Tetragonal InGaB2N4 from first principles

The starting structure is that of BN (F-43m), with 1/4 of the B replaced by In and 1/4 of the B replaced by Ga in one ordered arrangement.

The geometry is from r2SCAN (VASP, 520 eV cutoff) under symmetry constraints. Single-point runs followed with the hybrid HSE06 (VASP).

Computing times, on virtual CPUs of a shared Intel Xeon server
Method | k-points | One run
r2SCAN (VASP) | 8×8×8 | 3.1 min on 1 CPU
r2SCAN+D3(BJ) (VASP) | 8×8×8 | 4.3 min on 1 CPU
TASK (VASP) | 8×8×8 | 15 min on 1 CPU
HSE06 (VASP) | 5×5×5 | 12 min on 16 CPUs
DD-PBE0 (VASP) | 5×5×5 | 6.4 min on 16 CPUs
One run is the wall time to compute the 8-atom cell from scratch, at fixed geometry with those k-points, plus any analysis of its bands, orbitals and charges, which differs between methods. One run of DD-PBE0 (VASP) leaves out the run for its permittivity.

A mobility here is the drift mobility that phonons alone allow, with no impurities, defects or alloy disorder; a Hall mobility can be 0.6 to 2 times that. It is from the Boltzmann equation at the r2SCAN geometry, with bands fitted to a separate HSE06 run and spin–orbit coupling added. The phonons and couplings are PBEsol's, as the program for them takes no meta-GGA. The phonons are adjusted to match the speeds of sound and zone-centre vibrations of r2SCAN (VASP), and PBEsol's permittivity is lowered by a rule tuned to measured ones. In tests with r2SCAN the mobility was 0.7 to 1.2 times the highest measured one for the purest crystals (Si, Ge, GaAs and InP). Across 33 crystals this ratio was typically 1.3, as it was with PBEsol, and between 0.8 and 5 in four cases out of five. A change of under about 10% can be numerical.

{"space_group": "I-42m (No. 121)", "abc_angstrom": [4.088, 4.088, 8.834], "angles": [90, 90, 90], "sites": [["B", "4d", 0, 0.5, 0.25], ["N", "8i", 0.2348, 0.2348, 0.3433], ["Ga", "2b", 0, 0, 0.5], ["In", "2a", 0, 0, 0]]}

Property | r2SCAN | HSE06
Band gap (eV) | 2.36 | 3.30
Formation energy (eV/atom) | −0.347 | n/a
Volume per atom (Å³) | 9.23 | n/a
Electron mobility at 300 K (mean over directions), in cm²/(V s) | 576 | n/a

In r2SCAN the gap is direct; the valence edge is mainly N p.

At 0 K, r2SCAN finds no imaginary vibration at the zone centre.